Relaxed structures: LiH3NI

In LiH3NI, one Li atom in 12 was replaced by Na, Ni or Ag. All runs used one cell of 72 atoms, in which the atoms and the lattice relaxed.

LiH3NI (P21), relaxed in HSE06+D3 (VASP):
{"group": "P2_1", "cell": {"a": 4.498, "b": 5.966, "c": 7.434, "beta": 107.42}, "sites": [["H", "2a", 0.1213, 0.1168, 0.7059], ["H", "2a", 0.1524, 0.769, 0.4334], ["H", "2a", 0.2, 0.2839, 0.5534], ["I", "2a", 0.3462, 0.2754, 0.1921], ["Li", "2a", 0.1741, 0.502, 0.8488], ["N", "2a", 0.0747, 0.271, 0.6462]]}

Na substituting for Li in LiH3NI (P21), 1 in 12, relaxed in HSE06+D3 (VASP):
72
Lattice="6.626 6.0064 -7.2748 6.6328 -6.0028 -7.2658 -6.9531 6.0137 -7.0139" pbc="T T T"
Li 8.704 2.976 -16.916
Li 4.129 2.98 -16.83
I 1.91 4.666 -16.532
I 6.425 4.53 -16.429
H 4.072 6.737 -15.836
N 8.724 1.588 -15.494
N 4.154 1.593 -15.408
N 4.16 7.658 -15.416
H 5.015 1.593 -14.868
H 9.57 1.57 -14.933
H 7.958 1.677 -14.832
H 0.497 7.594 -14.83
H 0.499 1.677 -14.744
H 3.404 1.667 -14.727
H 3.404 7.732 -14.74
H 0.46 10.493 -14.086
H 5.021 4.759 -13.974
H 0.47 4.748 -13.903
H 3.408 4.677 -13.852
H 7.881 4.672 -13.947
N -0.299 10.43 -13.414
N 4.262 4.691 -13.302
N -0.29 4.667 -13.234
H 8.823 3.776 -12.968
H -0.211 9.528 -12.958
H 4.341 3.771 -12.88
H -0.202 3.748 -12.811
I 10.904 1.802 -12.305
I 6.517 1.644 -12.22
I 2.127 1.806 -12.135
I 1.99 7.652 -12.108
Li 8.768 0.029 -11.958
Li 4.274 0.033 -11.871
Li 4.276 6.062 -11.863
Li -0.271 6.026 -11.774
Na -0.27 0.037 -11.73
Li 6.574 3.001 -9.79
Li 6.577 -2.967 -9.738
Li 2.078 3.053 -9.651
Li -2.509 3.055 -9.564
I 4.303 -1.344 -9.43
I 4.335 4.672 -9.442
I -0.211 4.643 -9.338
I -4.754 4.68 -9.274
H 6.518 0.68 -8.801
H 2.002 6.673 -8.653
H 2.001 0.729 -8.648
H -2.559 6.676 -8.564
N 6.598 1.595 -8.368
N 6.598 -4.336 -8.281
N 2.077 1.65 -8.228
H 2.925 1.639 -7.668
H 5.837 1.663 -7.698
H 5.835 -4.247 -7.616
H -1.611 1.64 -7.594
H 1.312 1.725 -7.562
H 5.801 4.388 -6.95
H 5.808 -1.361 -6.769
H 2.868 -1.236 -6.786
H 2.927 4.738 -6.797
H 1.314 4.63 -6.69
H -1.668 4.725 -6.718
H -3.282 4.651 -6.59
N 2.106 -1.311 -6.118
N 2.163 4.651 -6.133
N -2.425 4.655 -6.044
H 2.255 3.732 -5.71
H -2.346 3.735 -5.621
I 4.415 1.644 -5.01
I -0.114 1.708 -4.924
Li 2.134 0.059 -4.678
H -0.116 0.739 -1.422

Na substituting for Li in LiH3NI (P21), 1 in 12, relaxed in rVV10 (our DFT code):
72
Lattice="6.6304 6.0044 -7.2714 6.635 -6.0044 -7.2673 -6.9429 6.0093 -6.9991" pbc="T T T"
Li 8.713 2.987 -16.909
Li 4.145 2.992 -16.82
I 1.923 4.698 -16.489
I 6.439 4.567 -16.401
H 4.087 6.706 -15.817
N 8.73 1.579 -15.493
N 4.173 1.584 -15.406
N 4.176 7.64 -15.4
H 5.037 1.574 -14.852
H 9.583 1.555 -14.923
H 7.959 1.66 -14.819
H 0.517 7.58 -14.796
H 0.52 1.641 -14.707
H 3.413 1.653 -14.718
H 3.413 7.711 -14.715
H 0.481 10.473 -14.077
H 5.035 4.75 -13.966
H 0.486 4.726 -13.899
H 7.889 4.661 -13.949
H 3.411 4.661 -13.847
N -0.285 10.407 -13.396
N 4.269 4.684 -13.284
N -0.281 4.65 -13.219
H 8.838 3.758 -12.963
H 4.35 3.75 -12.864
H -0.196 9.489 -12.949
H -0.191 3.719 -12.798
I 10.916 1.841 -12.333
I 6.523 1.69 -12.247
I 2.128 1.845 -12.155
I 2 7.687 -12.127
Li 8.776 0.043 -11.961
Li 4.279 0.046 -11.873
Li 4.286 6.076 -11.857
Li -0.262 6.034 -11.772
Na -0.26 0.042 -11.735
Li 6.58 3.015 -9.779
Li 6.582 -2.965 -9.717
Li 2.079 3.056 -9.635
Li -2.493 3.056 -9.544
I 4.311 -1.308 -9.4
I 4.337 4.708 -9.41
I -0.202 4.679 -9.301
I -4.738 4.713 -9.239
H 6.518 0.663 -8.787
H 2.002 0.7 -8.639
H -2.544 6.655 -8.558
H 2.006 6.651 -8.647
N 6.602 1.594 -8.361
N 6.604 -4.357 -8.271
N 2.08 1.634 -8.22
H 2.935 1.615 -7.651
H 5.836 1.661 -7.68
H 5.835 -4.277 -7.593
H -1.594 1.615 -7.566
H 1.31 1.703 -7.543
H 5.798 4.368 -6.957
H 5.803 -1.383 -6.782
H 2.882 -1.241 -6.791
H 2.935 4.726 -6.801
H 1.309 4.619 -6.694
H -1.654 4.718 -6.721
H -3.279 4.632 -6.595
N 2.115 -1.314 -6.111
N 2.165 4.645 -6.126
N -2.417 4.648 -6.036
H 2.255 3.712 -5.706
H -2.333 3.714 -5.617
I 4.415 1.686 -5.043
I -0.111 1.752 -4.945
Li 2.138 0.077 -4.683
H -0.114 0.708 -1.412

Na substituting for Li in LiH3NI (P21), 1 in 12, relaxed in r2SCAN+D3(BJ) (our DFT code):
72
Lattice="6.6573 5.94 -7.2724 6.6609 -5.9433 -7.2719 -6.9713 5.9439 -7.0011" pbc="T T T"
Li 8.751 2.953 -16.914
Li 4.159 2.957 -16.826
I 1.929 4.634 -16.507
I 6.464 4.5 -16.422
H 4.109 6.636 -15.817
N 8.773 1.558 -15.491
N 4.188 1.562 -15.403
N 4.197 7.56 -15.402
H 9.618 1.533 -14.927
H 5.046 1.555 -14.858
H 8.008 1.64 -14.825
H 0.512 7.5 -14.803
H 0.514 1.632 -14.727
H 3.437 1.629 -14.721
H 3.442 7.629 -14.724
H 0.466 10.352 -14.082
H 5.046 4.696 -13.971
H 3.436 4.611 -13.851
H 7.92 4.608 -13.95
H 0.475 4.678 -13.899
N -0.293 10.292 -13.408
N 4.288 4.632 -13.297
N -0.285 4.603 -13.227
H 8.859 3.715 -12.972
H -0.205 9.385 -12.961
H 4.367 3.708 -12.878
H -0.197 3.681 -12.809
I 10.962 1.804 -12.323
I 6.549 1.656 -12.235
I 2.134 1.805 -12.145
I 2.01 7.589 -12.113
Li 8.809 0.044 -11.961
Li 4.297 0.046 -11.873
Li 4.305 6.01 -11.859
Li -0.263 5.972 -11.768
Na -0.263 0.036 -11.743
Li 6.607 2.985 -9.785
Li 6.609 -2.925 -9.735
Li -2.505 3.028 -9.554
Li 2.09 3.028 -9.645
I 4.328 -1.307 -9.415
I 4.357 4.644 -9.427
I -4.761 4.648 -9.253
I -0.204 4.615 -9.314
H 6.552 0.658 -8.783
H 2.016 0.694 -8.636
H 2.023 6.58 -8.638
H -2.553 6.582 -8.548
N 6.633 1.578 -8.358
N 6.633 -4.304 -8.281
N 2.092 1.618 -8.22
H 2.939 1.6 -7.658
H 5.873 1.642 -7.685
H 5.871 -4.222 -7.612
H -1.607 1.601 -7.576
H 1.329 1.687 -7.551
H 5.827 4.315 -6.96
H 5.834 -1.362 -6.779
H 2.872 -1.232 -6.791
H 2.934 4.68 -6.798
H 1.323 4.572 -6.691
H -1.676 4.668 -6.716
H -3.287 4.588 -6.59
N 2.112 -1.303 -6.119
N 2.171 4.599 -6.131
N -2.432 4.601 -6.04
H 2.26 3.677 -5.712
H -2.352 3.677 -5.622
I 4.431 1.651 -5.026
I -0.111 1.721 -4.935
Li 2.143 0.075 -4.682
H -0.109 0.71 -1.412

Ni substituting for Li in LiH3NI (P21), 1 in 12, spin-polarized, relaxed in HSE06+D3 (VASP):
72
Lattice="6.5695 5.9382 -7.2013 6.5697 -5.95 -7.2108 -6.8816 5.9386 -6.9377" pbc="T T T"
Li 8.589 2.996 -16.814
Li 4.131 2.996 -16.726
I 6.364 4.647 -16.519
I 1.879 4.594 -16.366
H 4.067 6.61 -15.705
N 8.611 1.615 -15.375
N 4.152 1.615 -15.287
N 4.146 7.528 -15.277
H 9.469 1.605 -14.831
H 4.998 1.598 -14.725
H 7.858 1.686 -14.696
H 0.513 1.561 -14.631
H 3.385 1.692 -14.624
H 0.509 7.529 -14.616
H 3.383 7.6 -14.609
H 4.951 4.65 -13.874
H 3.341 4.533 -13.752
H 0.475 4.609 -13.786
H 7.84 4.555 -13.839
H 0.483 10.716 -13.682
N 4.195 4.559 -13.202
N -0.284 4.536 -13.114
N -0.277 10.619 -13.014
H 8.765 3.637 -12.863
H 4.297 3.64 -12.78
H -0.199 3.619 -12.686
H -0.191 9.69 -12.612
I 10.985 1.579 -12.188
I 6.458 1.625 -12.098
I 1.936 1.583 -12.011
I 1.967 7.575 -12.022
Li 8.718 -0.01 -11.857
Li 4.208 -0.011 -11.769
Li 4.209 5.938 -11.764
Li -0.263 5.932 -11.696
Ni -0.256 0.142 -11.559
Li 6.517 -2.978 -9.675
Li 6.518 2.979 -9.666
Li 2.031 2.966 -9.596
Li -2.446 2.966 -9.509
I 4.285 -1.346 -9.34
I -0.202 4.6 -9.261
I 4.279 4.601 -9.327
I -4.683 4.599 -9.15
H 6.456 0.684 -8.656
H 1.968 0.671 -8.591
H 1.958 6.645 -8.588
H -2.499 6.646 -8.502
N 6.542 -4.359 -8.246
N 2.053 1.589 -8.163
N 6.538 1.603 -8.232
H 5.788 -4.294 -7.568
H 2.906 1.574 -7.613
H 5.777 1.678 -7.562
H -1.572 1.578 -7.523
H 1.293 1.663 -7.493
H 2.884 -1.313 -6.757
H 2.865 4.641 -6.76
H 5.745 -1.419 -6.729
H -1.601 4.65 -6.668
H -3.212 4.546 -6.552
H 1.254 4.558 -6.636
H 5.749 4.683 -6.625
N 2.124 -1.381 -6.086
N 2.107 4.568 -6.086
N -2.36 4.567 -5.998
H 2.189 3.648 -5.663
H -2.269 3.648 -5.575
I 4.378 1.636 -4.995
I -0.111 1.617 -4.896
Li 2.148 0 -4.65
H -0.11 0.677 -1.468

Ni substituting for Li in LiH3NI (P21), 1 in 12, spin-polarized, relaxed in rVV10 (our DFT code):
72
Lattice="6.5826 5.9476 -7.2039 6.5823 -5.9459 -7.2028 -6.8898 5.9473 -6.9357" pbc="T T T"
Li 8.616 3.02 -16.796
Li 4.137 3.019 -16.706
I 6.379 4.69 -16.501
I 1.889 4.653 -16.333
H 4.079 6.606 -15.696
N 8.637 1.62 -15.365
N 4.16 1.62 -15.275
N 4.161 7.538 -15.273
H 9.499 1.601 -14.808
H 5.013 1.597 -14.704
H 7.875 1.689 -14.679
H 0.524 1.572 -14.627
H 3.388 1.692 -14.6
H 0.521 7.531 -14.603
H 3.393 7.608 -14.594
H 4.973 4.655 -13.882
H 3.35 4.533 -13.765
H 0.486 4.617 -13.789
H 7.847 4.552 -13.847
H 0.498 10.738 -13.677
N 4.208 4.567 -13.201
N -0.28 4.549 -13.108
N -0.272 10.642 -13.002
H 8.78 3.628 -12.865
H 4.312 3.634 -12.784
H -0.193 3.618 -12.683
H -0.183 9.702 -12.595
I 11.008 1.617 -12.218
I 6.473 1.674 -12.124
I 1.973 7.635 -12.051
I 1.94 1.619 -12.037
Li 8.73 0.012 -11.86
Li 4.224 0.012 -11.769
Li 4.218 5.964 -11.77
Li -0.259 5.962 -11.697
Ni -0.255 0.156 -11.553
Li 6.531 -2.947 -9.672
Li 6.531 2.997 -9.66
Li 2.036 2.983 -9.586
Li -2.445 2.983 -9.498
I 4.293 -1.295 -9.307
I 4.291 4.646 -9.295
I -0.2 4.646 -9.233
I -4.69 4.645 -9.113
H 6.47 0.671 -8.653
H 1.974 0.658 -8.58
H 1.969 6.633 -8.582
H -2.506 6.632 -8.493
N 6.556 -4.349 -8.256
N 2.059 1.59 -8.157
N 6.553 1.604 -8.232
H 5.793 -4.287 -7.569
H 2.918 1.569 -7.595
H 5.785 1.673 -7.552
H -1.564 1.571 -7.504
H 1.292 1.66 -7.476
H 2.89 -1.323 -6.764
H 2.873 4.638 -6.768
H 5.751 -1.424 -6.736
H 1.249 4.546 -6.65
H -1.592 4.643 -6.678
H -3.216 4.54 -6.561
H 5.755 4.691 -6.624
N 2.125 -1.386 -6.082
N 2.107 4.565 -6.087
N -2.359 4.566 -5.997
H 2.193 3.632 -5.668
H -2.267 3.633 -5.578
I 4.389 1.685 -5.024
I -0.109 1.657 -4.924
Li 2.155 0.015 -4.654
H -0.112 0.668 -1.481

Ni substituting for Li in LiH3NI (P21), 1 in 12, spin-polarized, relaxed in r2SCAN+D3(BJ) (our DFT code):
72
Lattice="6.5988 5.8762 -7.1998 6.5969 -5.8828 -7.2069 -6.904 5.8743 -6.9306" pbc="T T T"
Li 8.633 2.985 -16.803
Li 4.153 2.984 -16.712
I 6.395 4.633 -16.53
I 1.893 4.575 -16.344
H 4.096 6.522 -15.683
N 8.658 1.6 -15.361
N 4.177 1.599 -15.27
N 4.177 7.443 -15.261
H 9.514 1.583 -14.813
H 5.023 1.576 -14.707
H 7.903 1.667 -14.682
H 0.522 1.538 -14.621
H 3.411 1.67 -14.605
H 0.519 7.436 -14.599
H 3.416 7.513 -14.59
H 4.968 4.593 -13.878
H 3.36 4.473 -13.76
H 7.877 4.492 -13.844
H 0.476 4.552 -13.781
H 0.489 10.627 -13.653
N 4.211 4.505 -13.205
N -0.283 4.484 -13.107
N -0.274 10.531 -12.986
H 8.802 3.577 -12.872
H 4.313 3.583 -12.789
H -0.199 3.563 -12.685
H -0.188 9.601 -12.584
I 11.051 1.57 -12.196
I 6.488 1.635 -12.109
I 1.927 1.571 -12.014
I 1.978 7.527 -12.033
Li 8.756 0.008 -11.858
Li 4.228 0.008 -11.767
Li 4.227 5.89 -11.765
Li -0.258 5.887 -11.691
Ni -0.255 0.165 -11.55
Li 6.547 -2.924 -9.674
Li 6.548 2.961 -9.661
Li 2.042 2.946 -9.587
Li -2.448 2.946 -9.499
I 4.304 -1.302 -9.324
I 4.299 4.574 -9.31
I -0.199 4.577 -9.242
I -4.697 4.572 -9.127
H 1.983 0.645 -8.572
H 6.49 0.657 -8.645
H 1.977 6.56 -8.571
H -2.502 6.559 -8.482
N 6.575 -4.311 -8.246
N 2.068 1.566 -8.15
N 6.573 1.58 -8.226
H 5.82 -4.251 -7.567
H 2.919 1.548 -7.595
H 5.813 1.649 -7.554
H -1.572 1.549 -7.504
H 1.309 1.637 -7.477
H 2.89 -1.312 -6.765
H 2.87 4.582 -6.763
H 5.77 -1.414 -6.733
H -1.609 4.589 -6.671
H -3.219 4.486 -6.556
H 1.259 4.494 -6.644
H 5.774 4.655 -6.606
N 2.131 -1.376 -6.09
N 2.111 4.512 -6.09
N -2.368 4.511 -5.999
H 2.195 3.589 -5.673
H -2.278 3.589 -5.583
I 4.4 1.65 -5.011
I -0.109 1.619 -4.908
Li 2.161 0.012 -4.653
H -0.106 0.653 -1.466

Ag substituting for Li in LiH3NI (P21), 1 in 12, relaxed in HSE06+D3 (VASP):
72
Lattice="6.5907 5.9724 -7.2325 6.5943 -5.9935 -7.2471 -6.9143 5.9767 -6.974" pbc="T T T"
Li 8.638 2.973 -16.873
Li 4.119 2.975 -16.788
I 6.385 4.576 -16.462
I 1.888 4.62 -16.444
H 4.079 6.673 -15.77
N 4.139 1.596 -15.352
N 8.663 1.593 -15.437
N 4.157 7.588 -15.336
H 9.515 1.583 -14.885
H 4.992 1.585 -14.8
H 7.903 1.672 -14.767
H 0.5 1.59 -14.685
H 3.378 1.675 -14.683
H 0.499 7.549 -14.728
H 3.397 7.653 -14.665
H 7.84 4.612 -13.898
H 4.989 4.702 -13.928
H 0.47 10.528 -13.94
H 3.377 4.606 -13.804
H 0.468 4.67 -13.833
N 4.232 4.624 -13.255
N -0.293 10.443 -13.276
N -0.292 4.593 -13.163
H 8.772 3.706 -12.918
H 4.321 3.704 -12.832
H -0.206 9.539 -12.826
H -0.205 3.675 -12.738
I 6.48 1.624 -12.167
I 10.915 1.708 -12.232
I 2.048 1.715 -12.062
I 1.976 7.606 -12.059
Li 8.733 -0.004 -11.903
Li 4.236 -0.002 -11.816
Li 4.245 5.997 -11.815
Li -0.27 5.973 -11.726
Ag -0.264 0.107 -11.645
Li 6.54 -2.987 -9.7
Li 6.538 2.978 -9.734
Li 2.037 3.013 -9.608
Li -2.463 3.012 -9.523
I 4.288 -1.355 -9.383
I 4.3 4.629 -9.389
I -0.209 4.635 -9.281
I -4.717 4.632 -9.22
H 6.48 0.669 -8.734
H 1.961 0.702 -8.622
H 1.985 6.667 -8.612
H -2.538 6.669 -8.527
N 6.562 -4.369 -8.265
N 6.561 1.586 -8.306
N 2.049 1.616 -8.188
H 5.802 -4.299 -7.594
H -1.581 1.602 -7.552
H 2.901 1.593 -7.635
H 5.801 1.658 -7.636
H 1.289 1.69 -7.517
H 2.863 -1.275 -6.778
H 5.765 4.461 -6.845
H 2.908 4.704 -6.765
H 5.769 -1.399 -6.74
H 1.294 4.6 -6.656
H -1.647 4.692 -6.684
H -3.261 4.613 -6.558
N 2.101 -1.347 -6.11
N 2.144 4.617 -6.1
N -2.405 4.618 -6.011
H 2.234 3.697 -5.681
H -2.325 3.697 -5.591
I 4.391 1.633 -5.002
I -0.113 1.673 -4.901
Li 2.131 0.026 -4.671
H -0.114 0.705 -1.443

Ag substituting for Li in LiH3NI (P21), 1 in 12, relaxed in rVV10 (our DFT code):
72
Lattice="6.6013 5.9772 -7.2327 6.6043 -5.9994 -7.2487 -6.9145 5.9808 -6.9647" pbc="T T T"
Li 8.659 2.984 -16.865
Li 4.134 2.987 -16.776
I 6.404 4.607 -16.418
I 1.904 4.663 -16.408
H 4.093 6.654 -15.759
N 4.154 1.585 -15.351
N 8.684 1.584 -15.438
N 4.175 7.583 -15.329
H 9.542 1.565 -14.874
H 5.012 1.568 -14.787
H 7.917 1.657 -14.758
H 0.518 1.573 -14.659
H 3.387 1.658 -14.67
H 0.517 7.54 -14.707
H 3.409 7.645 -14.647
H 0.486 10.51 -13.951
H 7.85 4.608 -13.902
H 5.008 4.699 -13.926
H 3.384 4.602 -13.804
H 0.483 4.663 -13.839
N -0.286 10.422 -13.281
N -0.284 4.591 -13.158
N 4.244 4.628 -13.243
H 8.791 3.699 -12.913
H 4.333 3.695 -12.822
H -0.197 9.506 -12.832
H -0.195 3.66 -12.736
I 10.925 1.76 -12.264
I 6.493 1.667 -12.196
I 2.064 1.765 -12.087
I 1.986 7.65 -12.082
Li 8.749 0.011 -11.911
Li 4.247 0.012 -11.822
Li 4.259 6.022 -11.813
Ag -0.257 0.103 -11.657
Li -0.262 5.989 -11.727
Li 6.553 -2.978 -9.687
Li 6.55 2.992 -9.728
Li 2.04 3.024 -9.595
Li -2.453 3.022 -9.507
I 4.297 -1.317 -9.355
I 4.309 4.671 -9.359
I -4.711 4.673 -9.185
I -0.202 4.68 -9.248
H 6.49 0.651 -8.731
H 1.967 0.678 -8.615
H 1.994 6.649 -8.608
H -2.534 6.651 -8.521
N 6.576 -4.383 -8.26
N 6.573 1.582 -8.306
N 2.055 1.607 -8.185
H 5.81 -4.318 -7.578
H 2.913 1.578 -7.621
H 5.806 1.648 -7.626
H -1.568 1.584 -7.533
H 1.289 1.675 -7.504
H 5.764 4.434 -6.867
H 5.772 -1.414 -6.756
H 2.873 -1.277 -6.781
H 2.92 4.698 -6.773
H 1.295 4.592 -6.664
H -1.641 4.688 -6.691
H -3.266 4.603 -6.566
N 2.105 -1.346 -6.102
N 2.15 4.617 -6.097
N -2.405 4.618 -6.007
H 2.241 3.684 -5.68
H -2.322 3.684 -5.589
I 4.398 1.675 -5.031
I -0.11 1.722 -4.925
Li 2.133 0.048 -4.673
H -0.113 0.684 -1.434

Ag substituting for Li in LiH3NI (P21), 1 in 12, relaxed in r2SCAN+D3(BJ) (our DFT code):
72
Lattice="6.6226 5.9058 -7.2265 6.6247 -5.935 -7.2492 -6.9344 5.9085 -6.9572" pbc="T T T"
Li 8.685 2.949 -16.862
Li 4.152 2.952 -16.773
I 6.425 4.55 -16.448
I 1.91 4.586 -16.412
H 4.116 6.57 -15.743
N 8.714 1.562 -15.426
N 4.174 1.564 -15.338
N 4.195 7.489 -15.315
H 9.565 1.545 -14.871
H 5.026 1.547 -14.782
H 7.954 1.635 -14.753
H 0.515 1.544 -14.65
H 3.415 1.636 -14.665
H 0.515 7.452 -14.694
H 3.435 7.549 -14.641
H 7.879 4.547 -13.893
H 5.013 4.638 -13.92
H 0.475 10.399 -13.926
H 3.404 4.542 -13.797
H 0.472 4.602 -13.825
N -0.288 10.318 -13.261
N -0.287 4.531 -13.152
N 4.257 4.566 -13.244
H 8.81 3.646 -12.915
H 4.345 3.644 -12.826
H -0.202 9.411 -12.815
H -0.201 3.609 -12.733
I 6.514 1.63 -12.173
I 10.972 1.71 -12.243
I 2.059 1.715 -12.066
I 1.994 7.545 -12.059
Li 8.776 0.008 -11.902
Li 4.261 0.009 -11.813
Li 4.272 5.948 -11.805
Ag -0.257 0.115 -11.655
Li -0.262 5.918 -11.715
Li 6.574 -2.95 -9.687
Li 6.573 2.959 -9.725
Li 2.048 2.988 -9.596
Li -2.459 2.986 -9.507
I 4.313 -1.321 -9.365
I 4.323 4.599 -9.367
I -0.202 4.609 -9.255
I -4.724 4.601 -9.191
H 6.517 0.643 -8.716
H 1.978 0.666 -8.606
H 2.006 6.574 -8.593
H -2.533 6.575 -8.505
N 6.6 -4.341 -8.251
N 6.598 1.564 -8.293
N 2.066 1.584 -8.178
H 5.842 -4.277 -7.576
H 2.916 1.555 -7.622
H 5.838 1.629 -7.62
H -1.576 1.562 -7.533
H 1.306 1.652 -7.504
H 2.867 -1.271 -6.779
H 5.789 4.399 -6.848
H 2.915 4.643 -6.765
H 5.795 -1.4 -6.749
H 1.304 4.539 -6.656
H -1.658 4.632 -6.681
H -3.269 4.551 -6.556
N 2.106 -1.338 -6.108
N 2.153 4.563 -6.096
N -2.415 4.564 -6.005
H 2.242 3.639 -5.682
H -2.334 3.639 -5.59
I 4.411 1.64 -5.014
I -0.11 1.685 -4.906
Li 2.14 0.044 -4.67
H -0.107 0.672 -1.422
